Relaxed structures: SiGeC2

Biaxial strain was applied to SiGeC2 in the (10-10) plane. Positive strain is tensile. Indices refer to the conventional cell of the ordered crystal (P-6m2). The atoms and the rest of the lattice relaxed, so that the only stress is the imposed one.

SiGeC2 (P-6m2), -0.75% biaxial strain in the (10-10) plane, relaxed in rev-vdW-DF2 (VASP):
{"group": "Amm2", "cell": {"a": 6.881, "b": 3.144, "c": 5.501}, "sites": [["C", "2a", 0, 0, 0.3304], ["C", "2b", 0.5, 0, 0.0018], ["Ge", "2a", 0, 0, 0.9983], ["Si", "2b", 0.5, 0, 0.6694]]}

SiGeC2 (P-6m2), -1.5% biaxial strain in the (10-10) plane, relaxed in rev-vdW-DF2 (VASP):
{"group": "Amm2", "cell": {"a": 6.829, "b": 3.12, "c": 5.515}, "sites": [["C", "2a", 0, 0, 0.3263], ["C", "2b", 0.5, 0, 0.0049], ["Ge", "2a", 0, 0, 0.9954], ["Si", "2b", 0.5, 0, 0.6735]]}

SiGeC2 (P-6m2), -2.25% biaxial strain in the (10-10) plane, relaxed in rev-vdW-DF2 (VASP):
{"group": "Amm2", "cell": {"a": 6.777, "b": 3.097, "c": 5.53}, "sites": [["C", "2a", 0, 0, 0.3231], ["C", "2b", 0.5, 0, 0.0069], ["Ge", "2a", 0, 0, 0.9934], ["Si", "2b", 0.5, 0, 0.6765]]}

SiGeC2 (P-6m2), -2.25% biaxial strain in the (10-10) plane, other dimensions held, relaxed in rev-vdW-DF2 (VASP):
{"group": "Amm2", "cell": {"a": 6.777, "b": 3.097, "c": 5.487}, "sites": [["C", "2a", 0, 0, 0.3257], ["C", "2b", 0.5, 0, 0.0051], ["Ge", "2a", 0, 0, 0.9951], ["Si", "2b", 0.5, 0, 0.6741]]}
